Relaxed structures: BaPd2Au

Films of BaPd2Au with (10-10) faces were cut to different thicknesses. Each has the bulk's composition, and bare surfaces. Indices refer to the conventional cell of the ordered crystal (R-3m). The in-plane lattice was held at the bulk's, and all atoms relaxed.

BaPd2Au (R-3m), relaxed in PBEsol:
{"group": "R-3m", "cell": {"a": 4.622, "c": 15.533}, "sites": [["Au", "3b", 0, 0, 0.5], ["Ba", "3a", 0, 0, 0], ["Pd", "6c", 0, 0, 0.1888]]}

BaPd2Au (R-3m), relaxed in r2SCAN+SOC:
{"group": "R-3m", "cell": {"a": 4.656, "c": 15.744}, "sites": [["Au", "3b", 0, 0, 0.5], ["Ba", "3a", 0, 0, 0], ["Pd", "6c", 0, 0, 0.1891]]}

The (10-10) surface of BaPd2Au (R-3m), 4.0 Å film, relaxed in r2SCAN:
12
Lattice="15.7121 0 0 0 4.6674 0 0 0 15.6673" pbc="T T F"
Au 0.935 2.334 6.218
Ba 10.487 2.334 6.555
Pd 14.009 2.334 6.838
Pd 1.886 0 7.332
Pd 7.469 2.334 7.654
Ba 5.237 0 7.834
Au 13.093 0 7.834
Pd 3.005 2.334 8.014
Pd 8.589 0 8.336
Pd 12.178 2.334 8.829
Ba 15.699 2.334 9.112
Au 9.54 2.334 9.449

The (10-10) surface of BaPd2Au (R-3m), 4.0 Å film, relaxed in PBEsol:
12
Lattice="15.5333 0 0 0 4.622 0 0 0 15.6673" pbc="T T F"
Au 0.93 2.311 6.275
Ba 10.365 2.311 6.548
Pd 13.85 2.311 6.849
Pd 1.867 0 7.359
Pd 7.339 2.311 7.673
Ba 5.178 0 7.834
Au 12.944 0 7.834
Pd 3.017 2.311 7.995
Pd 8.488 0 8.308
Pd 12.039 2.311 8.818
Ba 15.523 2.311 9.12
Au 9.426 2.311 9.393

The (10-10) surface of BaPd2Au (R-3m), 4.0 Å film, relaxed in r2SCAN+SOC:
12
Lattice="15.7437 0 0 0 4.6564 0 0 0 15.6673" pbc="T T F"
Au 0.926 2.328 6.263
Ba 10.533 2.328 6.527
Pd 14.032 2.328 6.836
Pd 1.871 0 7.352
Pd 7.495 2.328 7.636
Ba 5.248 0 7.834
Au 13.12 0 7.834
Pd 3.001 2.328 8.031
Pd 8.624 0 8.315
Pd 12.208 2.328 8.832
Ba 15.706 2.328 9.14
Au 9.57 2.328 9.404

The (10-10) surface of BaPd2Au (R-3m), 5.3 Å film, relaxed in r2SCAN:
16
Lattice="15.7121 0 0 0 4.6674 0 0 0 17.0009" pbc="T T F"
Pd 7.758 2.334 6.31
Ba 10.782 2.334 6.68
Ba 5.288 0 7.085
Au 1.128 2.334 7.055
Pd 14.128 2.334 7.281
Pd 8.431 0 7.529
Au 12.896 0 8.001
Pd 2.066 0 8.112
Pd 3.171 2.334 8.889
Au 8.053 2.334 9
Pd 12.519 2.334 9.472
Pd 6.821 0 9.72
Au 4.109 0 9.946
Ba 15.661 2.334 9.916
Ba 10.167 0 10.321
Pd 13.191 0 10.691

The (10-10) surface of BaPd2Au (R-3m), 5.3 Å film, relaxed in PBEsol:
16
Lattice="15.5333 0 0 0 4.622 0 0 0 17.0009" pbc="T T F"
Pd 7.713 2.311 6.317
Ba 10.678 2.311 6.71
Ba 5.246 0 7.106
Au 1.105 2.311 7.084
Pd 13.965 2.311 7.287
Pd 8.36 0 7.545
Au 12.767 0 8.017
Pd 2.043 0 8.118
Pd 3.135 2.311 8.883
Au 7.944 2.311 8.984
Pd 12.351 2.311 9.456
Pd 6.747 0 9.714
Au 4.073 0 9.917
Ba 15.465 2.311 9.895
Ba 10.033 0 10.291
Pd 12.998 0 10.684

The (10-10) surface of BaPd2Au (R-3m), 5.3 Å film, relaxed in r2SCAN+SOC:
16
Lattice="15.7437 0 0 0 4.6564 0 0 0 17.0009" pbc="T T F"
Pd 7.78 2.328 6.301
Ba 10.816 2.328 6.688
Ba 5.302 0 7.069
Au 1.12 2.328 7.085
Pd 14.162 2.328 7.286
Pd 8.448 0 7.529
Au 12.935 0 8.019
Pd 2.061 0 8.122
Pd 3.187 2.328 8.879
Au 8.057 2.328 8.982
Pd 12.544 2.328 9.472
Pd 6.829 0 9.715
Au 4.128 0 9.916
Ba 15.689 2.328 9.932
Ba 10.175 0 10.313
Pd 13.212 0 10.7

The (10-10) surface of BaPd2Au (R-3m), 6.7 Å film, relaxed in r2SCAN:
20
Lattice="15.7121 0 0 0 4.6674 0 0 0 18.3345" pbc="T T F"
Au 2.55 2.334 6.587
Pd 7.458 2.334 6.564
Pd 13.458 2.334 6.634
Ba 10.425 2.334 6.652
Ba 5.268 0 7.695
Au 12.771 0 7.741
Pd 8.299 0 7.797
Pd 2.321 0 7.908
Pd 12.642 2.334 9.141
Ba 0 2.334 9.167
Pd 3.07 2.334 9.193
Au 7.856 2.334 9.167
Pd 13.391 0 10.426
Pd 7.413 0 10.538
Au 2.941 0 10.593
Ba 10.444 0 10.64
Pd 2.254 2.334 11.7
Ba 5.287 2.334 11.683
Au 13.162 2.334 11.748
Pd 8.254 2.334 11.771

The (10-10) surface of BaPd2Au (R-3m), 6.7 Å film, relaxed in PBEsol:
20
Lattice="15.5333 0 0 0 4.622 0 0 0 18.3345" pbc="T T F"
Au 2.454 2.311 6.593
Pd 7.387 2.311 6.582
Ba 10.307 2.311 6.689
Pd 13.277 2.311 6.666
Ba 5.212 0 7.726
Pd 8.203 0 7.812
Au 12.61 0 7.776
Pd 2.307 0 7.901
Ba 0 2.311 9.167
Pd 3.042 2.311 9.167
Au 7.767 2.311 9.167
Pd 12.491 2.311 9.168
Pd 13.227 0 10.433
Pd 7.33 0 10.522
Au 2.923 0 10.559
Ba 10.322 0 10.608
Ba 5.226 2.311 11.646
Pd 2.256 2.311 11.668
Au 13.079 2.311 11.742
Pd 8.146 2.311 11.752

The (10-10) surface of BaPd2Au (R-3m), 6.7 Å film, relaxed in r2SCAN+SOC:
20
Lattice="15.7437 0 0 0 4.6564 0 0 0 18.3345" pbc="T T F"
Au 2.556 2.328 6.602
Pd 7.475 2.328 6.569
Pd 13.486 2.328 6.63
Ba 10.45 2.328 6.661
Ba 5.276 0 7.696
Au 12.804 0 7.744
Pd 8.313 0 7.803
Pd 2.324 0 7.911
Pd 12.664 2.328 9.135
Ba 0 2.328 9.167
Pd 3.079 2.328 9.2
Au 7.872 2.328 9.167
Pd 13.42 0 10.424
Pd 7.43 0 10.532
Au 2.939 0 10.591
Ba 10.468 0 10.639
Pd 2.258 2.328 11.705
Ba 5.293 2.328 11.673
Au 13.188 2.328 11.732
Pd 8.269 2.328 11.765

The (10-10) surface of BaPd2Au (R-3m), 8.0 Å film, relaxed in r2SCAN:
24
Lattice="15.7121 0 0 0 4.6674 0 0 0 19.6682" pbc="T T F"
Pd 7.598 2.334 6.388
Au 2.779 2.334 6.636
Ba 10.489 2.334 6.584
Pd 13.451 2.334 6.658
Ba 5.333 0 7.626
Pd 8.322 0 7.64
Au 12.836 0 7.806
Pd 2.454 0 7.96
Ba 0.051 2.334 8.964
Au 7.971 2.334 9.034
Pd 12.667 2.334 9.234
Pd 3.013 2.334 9.358
Pd 7.462 0 10.311
Pd 13.52 0 10.434
Au 2.504 0 10.634
Ba 10.424 0 10.705
Pd 8.021 2.334 11.709
Au 13.35 2.334 11.862
Pd 2.153 2.334 12.028
Ba 5.141 2.334 12.042
Au 7.696 0 13.032
Pd 12.736 0 13.01
Ba 15.697 0 13.084
Pd 2.877 0 13.28

The (10-10) surface of BaPd2Au (R-3m), 8.0 Å film, relaxed in PBEsol:
24
Lattice="15.5333 0 0 0 4.622 0 0 0 19.6682" pbc="T T F"
Pd 7.508 2.311 6.456
Au 2.775 2.311 6.643
Ba 10.364 2.311 6.633
Pd 13.27 2.311 6.684
Ba 5.285 0 7.688
Pd 8.238 0 7.702
Au 12.661 0 7.831
Pd 2.431 0 7.938
Ba 0.037 2.311 8.969
Au 7.905 2.311 9.077
Pd 12.516 2.311 9.244
Pd 2.973 2.311 9.33
Pd 7.382 0 10.338
Pd 13.373 0 10.424
Au 2.45 0 10.591
Ba 10.318 0 10.699
Pd 7.925 2.311 11.73
Au 13.228 2.311 11.837
Pd 2.117 2.311 11.967
Ba 5.071 2.311 11.98
Au 7.58 0 13.025
Pd 12.619 0 12.984
Ba 15.525 0 13.036
Pd 2.848 0 13.212

The (10-10) surface of BaPd2Au (R-3m), 8.0 Å film, relaxed in r2SCAN+SOC:
24
Lattice="15.7437 0 0 0 4.6564 0 0 0 19.6682" pbc="T T F"
Pd 7.6 2.328 6.401
Ba 10.511 2.328 6.604
Au 2.791 2.328 6.657
Pd 13.476 2.328 6.66
Ba 5.339 0 7.635
Pd 8.336 0 7.65
Au 12.865 0 7.812
Pd 2.447 0 7.96
Ba 0.047 2.328 8.958
Au 7.994 2.328 9.037
Pd 12.691 2.328 9.234
Pd 3.022 2.328 9.362
Pd 7.474 0 10.306
Pd 13.548 0 10.434
Au 2.502 0 10.631
Ba 10.449 0 10.711
Pd 8.048 2.328 11.708
Au 13.375 2.328 11.856
Pd 2.16 2.328 12.018
Ba 5.157 2.328 12.033
Au 7.705 0 13.011
Pd 12.764 0 13.008
Ba 15.729 0 13.064
Pd 2.896 0 13.267
